Relaxed structures: TiSn3S4Se4

In TiSn3S4Se4, one Sn atom in 6 (site 3 of 3) was replaced by Al, Sb or Bi. All runs used one cell of 24 atoms, in which the atoms and the lattice relaxed.

TiSn3S4Se4 (Pm), relaxed in HSE06+D3(BJ):
{"group": "Pm", "cell": {"a": 6.322, "b": 3.641, "c": 11.697, "beta": 90.67}, "sites": [["S", "1a", 0.3234, 0, 0.8792], ["S", "1a", 0.669, 0, 0.6313], ["S", "1a", 0.6768, 0, 0.1151], ["S", "1b", 0.1698, 0.5, 0.6314], ["Se", "1a", 0.3313, 0, 0.3702], ["Se", "1b", 0.1509, 0.5, 0.1277], ["Se", "1b", 0.8298, 0.5, 0.37], ["Se", "1b", 0.8483, 0.5, 0.8669], ["Sn", "1a", 0.0001, 0, 0.5071], ["Sn", "1b", 0.4998, 0.5, 0.9975], ["Sn", "1b", 0.5001, 0.5, 0.5073], ["Ti", "1a", 0.0009, 0, 0.9963]]}

Al substituting for Sn (site 3 of 3) in TiSn3S4Se4 (Pm), 1 in 6, relaxed in r2SCAN+D3(BJ):
24
Lattice="0 7.2151 0 -6.3363 -3.6076 -0.0298 0.0476 3.6076 12.1771" pbc="T T T"
Sn -3.185 -1.804 0.019
Sn -3.157 1.804 0.041
Ti 0.001 3.608 0.053
Ti 0.001 7.215 0.053
S -4.319 0.001 1.43
S -4.319 3.607 1.43
Se -0.963 1.804 1.613
Se -0.987 5.411 1.594
S -5.243 1.804 4.488
S -2.111 3.67 4.565
S -5.171 5.411 4.553
S -2.111 7.153 4.565
Al -3.137 5.411 5.89
Sn -6.31 -0.002 5.951
Sn -3.137 1.804 5.957
Sn -6.31 3.61 5.951
Se -4.161 -0.086 7.566
Se -4.161 3.693 7.566
Se -1.146 5.411 7.581
Se -1.053 1.804 7.659
Se -5.33 1.804 10.623
Se -5.307 5.411 10.645
S -1.972 3.607 10.811
S -1.972 7.216 10.811

Al substituting for Sn (site 3 of 3) in TiSn3S4Se4 (Pm), 1 in 6, relaxed in rVV10:
24
Lattice="0 7.4349 0 -6.5159 -3.7175 -0.0547 0.0991 3.7175 11.7054" pbc="T T T"
Sn -3.27 -1.859 -0.003
Ti -6.513 -0.001 -0.022
Sn -3.235 1.859 0.048
Ti -6.513 3.718 -0.022
S -4.503 -0.005 1.403
S -4.503 3.722 1.403
Se -0.962 1.859 1.603
Se -0.994 5.576 1.577
S -5.374 1.859 4.226
S -2.156 3.793 4.311
S -5.286 5.576 4.3
S -2.156 7.359 4.311
Al -3.204 5.576 5.626
Sn -3.21 1.859 5.715
Sn 0.049 3.719 5.777
Sn 0.049 7.434 5.777
Se -4.253 -0.102 7.341
Se -4.253 3.819 7.341
Se -1.079 1.859 7.438
Se -1.186 5.576 7.353
Se -5.43 1.859 10.106
Se -5.401 5.576 10.142
S -1.909 3.723 10.325
S -1.909 7.43 10.325

Al substituting for Sn (site 3 of 3) in TiSn3S4Se4 (Pm), 1 in 6, relaxed in HSE06+D3(BJ):
24
Lattice="0 7.1701 0 -6.2136 -3.5851 -0.058 0.1029 3.5851 11.7609" pbc="T T T"
Sn -3.153 -1.793 -0.011
Ti -6.197 0.006 -0.013
Sn -3.034 1.793 0.032
Ti -6.197 3.579 -0.013
S -4.199 0.023 1.403
S -4.199 3.562 1.403
Se -0.988 5.378 1.546
Se -0.864 1.793 1.613
S -5.127 1.793 4.266
S -5.055 5.378 4.335
S -2.059 3.646 4.359
S -2.059 7.109 4.359
Sn -3.067 1.793 5.74
Al -3.073 5.378 5.678
Sn 0.033 3.584 5.774
Sn 0.033 7.171 5.774
Se -4.06 -0.082 7.346
Se -4.06 3.667 7.346
Se -1.116 5.378 7.374
Se -1.005 1.793 7.456
Se -5.22 1.793 10.161
Se -5.098 5.378 10.23
S -1.885 3.563 10.377
S -1.885 7.192 10.377

Sb substituting for Sn (site 3 of 3) in TiSn3S4Se4 (Pm), 1 in 6, relaxed in r2SCAN+D3(BJ):
24
Lattice="0 7.3665 0 -6.4251 -3.6832 -0.0095 0.0166 3.6832 12.0485" pbc="T T T"
Ti -6.423 0.001 0.035
Sn -3.218 1.842 0.02
Ti -6.423 3.682 0.035
Sn -3.208 5.525 0.032
S -4.392 0.001 1.406
S -4.392 3.683 1.406
Se -0.996 1.842 1.555
Se -0.987 5.525 1.563
S -5.341 1.842 4.476
S -2.124 3.67 4.458
S -5.356 5.525 4.455
S -2.124 7.38 4.458
Sn -3.2 1.842 5.923
Sn 0.007 3.68 5.928
Sn 0.007 7.37 5.928
Sb -3.203 5.525 5.967
Se -1.068 1.842 7.533
Se -4.291 0.026 7.566
Se -4.291 3.657 7.566
Se -1.04 5.525 7.57
Se -5.426 5.525 10.544
Se -5.417 1.842 10.553
S -2.014 3.682 10.699
S -2.014 7.367 10.699

Sb substituting for Sn (site 3 of 3) in TiSn3S4Se4 (Pm), 1 in 6, relaxed in rVV10:
24
Lattice="0 7.5585 0 -6.5729 -3.7792 -0.0105 0.0194 3.7792 11.8044" pbc="T T T"
Ti -6.569 0.013 0.044
Sn -3.29 1.89 0.028
Ti -6.569 3.766 0.044
Sn -3.282 5.669 0.025
S -4.542 -0.002 1.418
S -4.542 3.782 1.418
Se -0.996 1.89 1.581
Se -0.994 5.669 1.588
S -5.464 1.89 4.316
S -2.176 3.77 4.292
S -5.476 5.669 4.295
S -2.176 7.568 4.292
Sn -3.273 1.89 5.787
Sn 0.008 3.776 5.801
Sb -3.276 5.669 5.84
Sn 0.008 7.562 5.801
Se -1.097 1.89 7.442
Se -4.382 0.024 7.477
Se -4.382 3.756 7.477
Se -1.069 5.669 7.482
Se -5.563 1.89 10.29
Se -5.566 5.669 10.284
S -2.006 3.781 10.448
S -2.006 7.557 10.448

Sb substituting for Sn (site 3 of 3) in TiSn3S4Se4 (Pm), 1 in 6, relaxed in HSE06+D3(BJ):
24
Lattice="0 7.2703 0 -6.3554 -3.6352 -0.001 0.0012 3.6352 11.583" pbc="T T T"
Sn -3.186 1.818 0.022
Ti -0.001 3.636 0.033
Sn -3.167 5.453 0.045
Ti -0.001 7.27 0.033
S -4.348 0.002 1.403
S -4.348 3.634 1.403
Se -0.98 1.818 1.545
Se -0.965 5.453 1.556
S -2.118 3.635 4.243
S -5.292 5.453 4.247
S -2.118 7.271 4.243
S -5.29 1.818 4.263
Sn -3.174 1.818 5.692
Sn -0.001 3.633 5.697
Sb -3.176 5.453 5.747
Sn -0.001 7.273 5.697
Se -4.248 0.025 7.333
Se -1.067 1.818 7.292
Se -4.248 3.611 7.333
Se -1.04 5.453 7.333
Se -5.372 1.818 10.099
Se -5.387 5.453 10.086
S -2.008 3.633 10.237
S -2.008 7.272 10.237

Bi substituting for Sn (site 3 of 3) in TiSn3S4Se4 (Pm), 1 in 6, relaxed in r2SCAN+D3(BJ):
24
Lattice="0 7.4099 0 -6.4601 -3.7049 -0.0273 0.0456 3.7049 12.094" pbc="T T T"
Ti -6.454 -3.679 0.023
Ti -6.454 -0.026 0.023
Sn -3.184 5.557 0.069
S -4.398 0.007 1.388
S -4.398 3.698 1.388
Se -1.027 1.852 1.513
Se -0.953 5.557 1.581
S -2.073 3.614 4.443
S -5.46 5.557 4.431
S -2.073 7.501 4.443
S -5.351 1.852 4.486
Sn -3.2 1.852 5.937
Sn 0.018 3.698 5.953
Bi -3.207 5.557 5.963
Sn 0.018 7.417 5.953
Se -4.336 0.08 7.596
Se -1.067 1.852 7.566
Se -4.336 3.625 7.596
Se -0.972 5.557 7.61
Se -5.391 1.852 10.624
Se -5.467 5.557 10.56
S -2.011 3.699 10.75
S -2.011 7.416 10.75
Sn -3.231 5.557 12.056

Bi substituting for Sn (site 3 of 3) in TiSn3S4Se4 (Pm), 1 in 6, relaxed in rVV10:
24
Lattice="0 7.6183 0 -6.6342 -3.8092 -0.0357 0.0642 3.8092 11.7169" pbc="T T T"
Ti -6.631 -3.754 -0.001
Ti -6.631 -0.055 -0.001
Sn -3.244 5.714 0.127
S -4.583 0.014 1.384
S -4.583 3.795 1.384
Se -1.044 1.905 1.503
Se -0.921 5.714 1.599
S -2.116 3.707 4.215
S -5.618 5.714 4.212
S -2.116 7.72 4.215
S -5.487 1.905 4.265
Sn -3.28 1.905 5.731
Sn 0.025 3.799 5.771
Bi -3.285 5.714 5.753
Sn 0.025 7.628 5.771
Se -4.437 0.079 7.436
Se -1.107 1.905 7.414
Se -4.437 3.73 7.436
Se -0.998 5.714 7.45
Se -5.509 1.905 10.244
Se -5.635 5.714 10.152
S -1.985 3.795 10.375
S -1.985 7.633 10.375
Sn -3.318 5.714 11.65
